Crystal record: AgCu2MnSe4 (P1)

This crystal was derived from AgCu2MnSe4 (I-42m) by rearranging the Cu and Ag atoms into a pattern of space group P1.

How was it computed?
The geometry is from r2SCAN (VASP, 500 eV cutoff). Values from PBEsol (Quantum ESPRESSO) follow a separate relaxation.

Computing times, on virtual CPUs of a shared Intel Xeon server
Method | k-points | One run
r2SCAN (VASP) | 5×5×4 | not given
r2SCAN (GPAW) | 5×5×4 | 32 min on 8 CPUs
PBEsol (Quantum ESPRESSO) | 5×5×4 | not given
HSE06 (VASP) | 3×3×2 | not given
PBEsol+DMFT (w2dynamics) | 6×6×4 | not given
One run is the wall time to compute the 16-atom cell from scratch, at fixed geometry with those k-points, plus any analysis of its bands, orbitals and charges, which differs between methods. DMFT's k-points and times are for primitive cells, which can have fewer atoms, and one run covers its bands and all the iterations of its loop.

r2SCAN tends to overstate a metal's moments. The formation energy's elemental references include antiferromagnetic fcc Mn. The spins were started parallel, and another order may lie lower. The k-mesh alone can make changes of about 3% in the density of states, so its trend here is hardly resolved.

What does the calculation predict?
Formation energy (eV/atom): r2SCAN gives −0.308, PBEsol gives −0.147
Spin moment per atom (μB): r2SCAN gives 0.27, PBEsol gives 0.26
Volume per atom (Å³): r2SCAN gives 22.27, PBEsol gives 21.03

It has no band gap in r2SCAN, and the states at the Fermi level are mainly Se p and Cu d. Dynamical mean-field theory (PBEsol+DMFT in w2dynamics; U = 9.4 eV and J = 0.98 eV on Cu d; U = 6 eV and J = 0.76 eV on Mn d; a static U of 3 eV on Se p) describes the paramagnet at 600 K. Such results depend on U and J, and some true Mott insulators stay metals. The paramagnet is a metal whose carriers scatter off the localised d electrons of Mn, so no mass enhancement is given. It has unscreened d moments of up to 3.7 μB.

What is known of its stability?
At 0 K, the machine-learned potential MACE-MPA-0 finds no imaginary vibration in a supercell of 64 atoms. In r2SCAN another ordering, of space group Fmm2, lies 7 meV/atom lower.

Where are the atoms?
Triclinic, P1 (No. 1), with a = 6.834 Å, b = 6.913 Å, c = 7.995 Å, α = 89.9°, β = 89.9°, γ = 70.6°
Mn (0.502, 0.497, 0.996), (0.995, 0.004, 0.506)
Cu (0.497, 0.004, 0.243), (0.001, 0.496, 0.755), (0.496, 0.006, 0.755), (0.997, 0.006, 0.995)
Ag (0.014, 0.492, 0.245), (0.514, 0.490, 0.505)
Se (0.610, 0.640, 0.232), (0.124, 0.132, 0.752), (0.624, 0.127, 0.000), (0.109, 0.638, 0.519), (0.634, 0.640, 0.769), (0.129, 0.096, 0.248), (0.133, 0.639, 0.981), (0.623, 0.094, 0.499)